Relaxed structures: Ge7SSe2Te4

One point defect at a time was put into Ge7SSe2Te4: Se vacancy (6-fold site); Ge-on-Te antisite (site 4 of 4). The perfect cell has 42 atoms. Its lattice was held, and the atoms relaxed.

A neutral Se vacancy (6-fold site) in Ge7SSe2Te4 (Cm), 42-atom cell, relaxed in r2SCAN:
41
Lattice="3.8562 -6.1053 -0.0233 3.8562 6.1053 -0.0233 -3.8144 0 23.1384" pbc="T T T"
Ge 3.744 -2.028 0.064
Ge 7.572 0 0.116
Ge 3.744 2.028 0.064
Te 2.775 0 1.727
Te 2.757 -4.027 1.811
Te 2.757 4.027 1.811
Ge 4.905 0 3.503
Ge 1.058 -2.089 3.648
Ge 1.058 2.089 3.648
Se 4.007 -2.024 4.949
Se 4.007 2.024 4.949
Ge 2.03 0 6.347
Ge 2.168 -4.098 6.632
Ge 2.168 4.098 6.632
Te 1.178 -1.988 8.155
Te 4.957 0 8.239
Te 1.178 1.988 8.155
Ge 3.258 -2.02 10.065
Ge -0.623 0 10.103
Ge 3.258 2.02 10.065
Se 2.341 -4.052 11.527
Se 2.374 0 11.506
Se 2.341 4.052 11.527
Ge 0.448 -2.052 13.237
Ge 4.344 0 13.206
Ge 0.448 2.052 13.237
S 3.514 -2.026 14.535
S 3.514 2.026 14.535
S -0.368 0 14.574
Ge 1.513 -4.07 16.157
Ge 1.482 0 16.159
Ge 1.513 4.07 16.157
Te 0.544 -2.041 17.845
Te 4.414 0 17.806
Te 0.544 2.041 17.845
Ge 2.653 -2.042 19.702
Ge -1.185 0 19.689
Ge 2.653 2.042 19.702
Te -2.192 -2.023 21.375
Te 1.668 0 21.388
Te -2.192 2.023 21.375

A neutral Se vacancy (6-fold site) in Ge7SSe2Te4 (Cm), 42-atom cell, relaxed in PBEsol:
41
Lattice="3.6118 -6.075 0.0474 3.6118 6.075 0.0474 -3.1498 0 22.9292" pbc="T T T"
Ge 3.653 -2.073 0.123
Ge 3.653 2.073 0.123
Ge 7.189 0 0.21
Te 2.567 0 1.842
Te 2.584 -4.032 1.858
Te 2.584 4.032 1.858
Ge 4.698 0 3.616
Ge 1.173 -1.889 3.669
Ge 1.173 1.889 3.669
Se 3.706 -2.033 5.025
Se 3.706 2.033 5.025
Ge 2.109 0 6.196
Ge 2.181 -4.028 6.622
Ge 2.181 4.028 6.622
Te 1.16 -1.969 8.161
Te 1.16 1.969 8.161
Te 4.707 0 8.28
Ge -0.386 0 10.011
Ge 3.27 -2.025 10.064
Ge 3.27 2.025 10.064
Se 2.272 -4.048 11.543
Se 2.305 0 11.516
Se 2.272 4.048 11.543
Ge 0.689 -2.041 13.164
Ge 4.32 0 13.186
Ge 0.689 2.041 13.164
S -0.179 0 14.516
S 3.433 -2.03 14.551
S 3.433 2.03 14.551
Ge 1.802 -4.055 16.022
Ge 1.786 0 16.025
Ge 1.802 4.055 16.022
Te 0.814 -2.033 17.738
Te 0.814 2.033 17.738
Te 4.437 0 17.792
Ge -0.632 0 19.513
Ge 2.958 -2.033 19.586
Ge 2.958 2.033 19.586
Te -1.681 -2.024 21.237
Te -1.681 2.024 21.237
Te 1.913 0 21.286

A neutral Ge-on-Te antisite (site 4 of 4) in Ge7SSe2Te4 (Cm), 42-atom cell, relaxed in r2SCAN:
42
Lattice="3.8562 -6.1053 -0.0233 3.8562 6.1053 -0.0233 -3.8144 0 23.1384" pbc="T T T"
Te 2.785 -4.074 1.6
Te 2.806 0 1.576
Te 2.785 4.074 1.6
Ge 4.943 0 3.372
Ge 1.043 -2.022 3.47
Ge 1.043 2.022 3.47
Se 4.019 -2.06 4.877
Se 0.139 0 4.948
Se 4.019 2.06 4.877
Ge 2.135 -4.059 6.594
Ge 2.13 0 6.622
Ge 2.135 4.059 6.594
Te 5.029 0 8.246
Te 1.174 -2.031 8.289
Te 1.174 2.031 8.289
Ge 3.28 -2.029 10.144
Ge 3.28 2.029 10.144
Ge -0.585 0 10.159
Se 2.387 -4.064 11.6
Se 2.391 0 11.599
Se 2.387 4.064 11.6
Ge 0.491 -2.036 13.324
Ge 4.362 0 13.283
Ge 0.491 2.036 13.324
S 3.541 -2.035 14.598
S 3.541 2.035 14.598
S -0.341 0 14.657
Ge 1.518 -4.077 16.233
Ge 1.518 4.077 16.233
Ge 1.502 0 16.276
Te 4.393 0 17.83
Te 0.51 -2.046 17.897
Te 0.51 2.046 17.897
Ge -1.134 0 19.686
Ge 2.444 -1.864 19.864
Ge 2.444 1.864 19.864
Te -2.213 -2.032 21.3
Te -2.213 2.032 21.3
Ge 1.525 0 21.36
Ge -0.002 -1.965 23.006
Ge 3.513 0 22.968
Ge -0.002 1.965 23.006

A neutral Ge-on-Te antisite (site 4 of 4) in Ge7SSe2Te4 (Cm), 42-atom cell, relaxed in PBEsol:
42
Lattice="3.6118 -6.075 0.0474 3.6118 6.075 0.0474 -3.1498 0 22.9292" pbc="T T T"
Te 2.573 -4.042 1.674
Te 2.545 0 1.658
Te 2.573 4.042 1.674
Ge 4.724 0 3.413
Ge 1.103 -2.018 3.453
Ge 1.103 2.018 3.453
Se 3.74 -2.047 4.961
Se 0.12 0 4.964
Se 3.74 2.047 4.961
Ge 2.204 -4.035 6.553
Ge 2.192 0 6.579
Ge 2.204 4.035 6.553
Te 1.186 -2.02 8.276
Te 4.804 0 8.302
Te 1.186 2.02 8.276
Ge 3.305 -2.018 10.135
Ge -0.31 0 10.071
Ge 3.305 2.018 10.135
Se 2.334 -4.046 11.598
Se 2.345 0 11.609
Se 2.334 4.046 11.598
Ge 0.73 -2.016 13.237
Ge 0.73 2.016 13.237
Ge 4.357 0 13.286
S 3.475 -2.032 14.607
S -0.154 0 14.574
S 3.475 2.032 14.607
Ge 1.798 -4.067 16.107
Ge 1.798 4.067 16.107
Ge 1.821 0 16.156
Te 0.799 -2.041 17.801
Te 4.424 0 17.827
Te 0.799 2.041 17.801
Ge -0.566 0 19.577
Ge 2.78 -1.864 19.744
Ge 2.78 1.864 19.744
Te 1.89 -4.048 21.211
Ge 1.783 0 21.247
Te 1.89 4.048 21.211
Ge 0.513 -1.919 22.854
Ge 3.789 0 22.867
Ge 0.513 1.919 22.854
